Crystal record: V2Si (I4/mmm)

V2Si was modelled from V2Sn (I4/mmm) by replacing Sn by Si.

Method
VASP relaxed the cell in r2SCAN, with PBE PAW potentials (Si, V_sv), a 500 eV cutoff, Gaussian smearing of 0.1 eV. That geometry also served for the hybrid HSE06 (VASP) and RPA@r2SCAN (VASP). A copy was also relaxed with PBEsol (VASP).

Computing times, on virtual CPUs of a shared Intel Xeon server
Method | k-points | One run
r2SCAN (VASP) | 12×12×12 | not given
r2SCAN (GPAW) | 12×12×12 | 1.8 min on 4 CPUs
PBEsol (VASP) | 12×12×12 | not given
r2SCAN-L (VASP) | 12×12×12 | not given
rSCAN (VASP) | 12×12×12 | not given
HSE06 (VASP) | 10×10×10 | not given
RPA@r2SCAN (VASP) | n/a | not given
PBEsol+DMFT (w2dynamics) | 20×20×20 | not given
One run is the wall time to compute the 3-atom cell from scratch, at fixed geometry with those k-points, plus any analysis of its bands, orbitals and charges, which differs between methods. HSE06 (VASP) takes its exact exchange from every second k-point along each axis. The RPA's time for a cell covers about twenty starts of its program, on the primitive cell and several k-meshes, which count as one run. DMFT's k-points and times are for primitive cells, which can have fewer atoms, and one run covers its bands and all the iterations of its loop.

The RPA's numerical error is about 5 meV per atom in a crystal with a clear gap and 15 in one without, or at times three times that, so it doesn't resolve smaller differences. The Fermi velocity is from interpolated bands, which at times puts it 10 to 20% too low. HSE06 tends to make a metal's bands too wide and its moments too large, so a GGA is often nearer to measurement. The density of states is a broadened average over interpolated bands, and can be 20% or more from the value at the Fermi level itself.

Structure
data_V2Si
_symmetry_space_group_name_H-M 'I4/mmm'
_symmetry_Int_Tables_number 139
_cell_length_a 3.123
_cell_length_b 3.123
_cell_length_c 7.933
_cell_angle_alpha 90
_cell_angle_beta 90
_cell_angle_gamma 90
loop_
_atom_site_label
_atom_site_fract_x
_atom_site_fract_y
_atom_site_fract_z
V1 0 0 0.3311
Si1 0 0 0

Properties
Property | Method and value
Formation energy (eV/atom) | r2SCAN gives −0.458, PBEsol gives −0.489, RPA@r2SCAN gives −0.400
Volume per atom (Å³) | r2SCAN gives 12.90, PBEsol gives 12.70
Density of states at E_F (states/eV per atom) | r2SCAN gives 0.51, HSE06 gives 0.31, PBEsol gives 0.59
Highest phonon at Γ (cm⁻¹) | PBEsol gives 380
Mean Fermi velocity (10⁵ m/s) | r2SCAN gives 3.7, HSE06 gives 5.4, PBEsol gives 3.3

It has no band gap in r2SCAN, and the states at the Fermi level are mainly V d. It has none in HSE06 either. Dynamical mean-field theory (PBEsol+DMFT in w2dynamics; U = 4.9 eV and J = 0.64 eV on V d) describes the paramagnet at 600 K. Such results depend on U and J. The paramagnet is a Fermi liquid. It has a mass enhancement of 1.2 and no large unscreened d moment.

Stability
At 0 K, PBEsol finds no imaginary vibration at the zone centre.